Relaxed structures: TaNbMoP3

In TaNbMoP3, every Nb atom was replaced by Ti or W. Each began in the structure of TaNbMoP3, and the atoms and the lattice relaxed within its symmetry.

TaWMoP3 (P3m1), relaxed in PBEsol (VASP):
{"group": "P3m1", "cell": {"a": 3.232, "c": 9.694}, "sites": [["Mo", "1a", 0, 0, 0.337], ["P", "1b", "1/3", "2/3", 0.1729], ["P", "1b", "1/3", "2/3", 0.4994], ["P", "1b", "1/3", "2/3", 0.8275], ["Ta", "1a", 0, 0, 0.0006], ["W", "1a", 0, 0, 0.6626]]}
